Trigonal NiSbS3 from first principles

NiSbS3 was derived from MnSbS3 (R-3; itself made from MnPSe3 by substitution) by replacing Mn by Ni.

How was it computed?
rVV10: plane-wave DFT (our DFT code), gave the structure
r2SCAN+rVV10: meta-GGA DFT (our DFT code), relaxed for itself
LDA: plane-wave DFT (VASP), at the rVV10 geometry

Computing times, on virtual CPUs of a shared Intel Xeon (Granite Rapids) server
Method | k-points | One run
rVV10 (our DFT code) | 6×6×6 | 84 s on 1 CPU
LDA (VASP) | 6×6×6 | not given
r2SCAN+rVV10 (our DFT code) | 6×6×6 | 74 s on 1 CPU
HSE06 (our DFT code) | 3×3×3 | 3.6 min on 1 CPU
One run is the wall time to compute the 10-atom cell from scratch, at fixed geometry with those k-points, plus any analysis of its bands, orbitals and charges, which differs between methods.

The density of states is a broadened average over interpolated bands, and can be 20% or more from the value at the Fermi level itself. The properties listed below are for a state with no moment on Ni. The formation energy's elemental references include the S8 molecule. The geometry comes from the rVV10 functional, which tends to make lattice constants too large, by up to about 3%.

What does the calculation predict?
Property | Method and value
Formation energy (eV/atom) | rVV10 gives −0.231, r2SCAN+rVV10 gives −0.233
Volume per atom (Å³) | rVV10 gives 20.30, r2SCAN+rVV10 gives 19.63
Density of states at E_F (states/eV per atom) | rVV10 gives 0.55, r2SCAN+rVV10 gives 0.37, LDA gives 0.63

It has no band gap in rVV10, and the states at the Fermi level are mainly S p and Ni d.

Where are the atoms?
The crystal is trigonal (R-3). Its primitive cell in extended XYZ format, in Å:
10
Lattice="0 3.6954 -5.7208 3.2003 -1.8477 -5.7208 -3.2003 -1.8477 -5.7208" pbc="T T T"
S 2.667 0.014 -7.278
S -1.322 -2.317 -7.278
S -1.346 2.303 -7.278
S -2.667 -0.014 -9.885
S 1.322 2.317 -9.885
S 1.346 -2.303 -9.885
Ni 0 0 -14.317
Ni 0 0 -2.845
Sb 0 0 -10.076
Sb 0 0 -7.086